Relaxed structures: Sr2ZrTiO6

A uniaxial stress strained Sr2ZrTiO6 along [111]. Positive strain is tensile. The atoms and the rest of the lattice relaxed, so that the only stress is the imposed one.

Sr2ZrTiO6 (Fm-3m), +1% uniaxial strain along [111], relaxed in PBEsol (Quantum ESPRESSO):
{"group": "R-3m", "cell": {"a": 5.653, "c": 14.025}, "sites": [["O", "18h", 0.0092, 0.5046, 0.7473], ["Sr", "6c", 0, 0, 0.251], ["Ti", "3a", 0, 0, 0], ["Zr", "3b", 0, 0, 0.5]]}

Sr2ZrTiO6 (Fm-3m), +2% uniaxial strain along [111], relaxed in PBEsol (Quantum ESPRESSO):
{"group": "R-3m", "cell": {"a": 5.637, "c": 14.164}, "sites": [["O", "18h", 0.0086, 0.5043, 0.7471], ["Sr", "6c", 0, 0, 0.2523], ["Ti", "3a", 0, 0, 0], ["Zr", "3b", 0, 0, 0.5]]}

Sr2ZrTiO6 (Fm-3m), +3% uniaxial strain along [111], relaxed in PBEsol (Quantum ESPRESSO):
{"group": "R-3m", "cell": {"a": 5.621, "c": 14.303}, "sites": [["O", "18h", 0.0079, 0.5039, 0.2467], ["Sr", "6c", 0, 0, 0.2461], ["Ti", "3b", 0, 0, 0.5], ["Zr", "3a", 0, 0, 0]]}

Sr2ZrTiO6 (Fm-3m), +3% uniaxial strain along [111], other dimensions held, relaxed in PBEsol (Quantum ESPRESSO):
{"group": "R-3m", "cell": {"a": 5.669, "c": 14.303}, "sites": [["O", "18h", 0.0081, 0.5041, 0.2469], ["Sr", "6c", 0, 0, 0.2467], ["Ti", "3b", 0, 0, 0.5], ["Zr", "3a", 0, 0, 0]]}
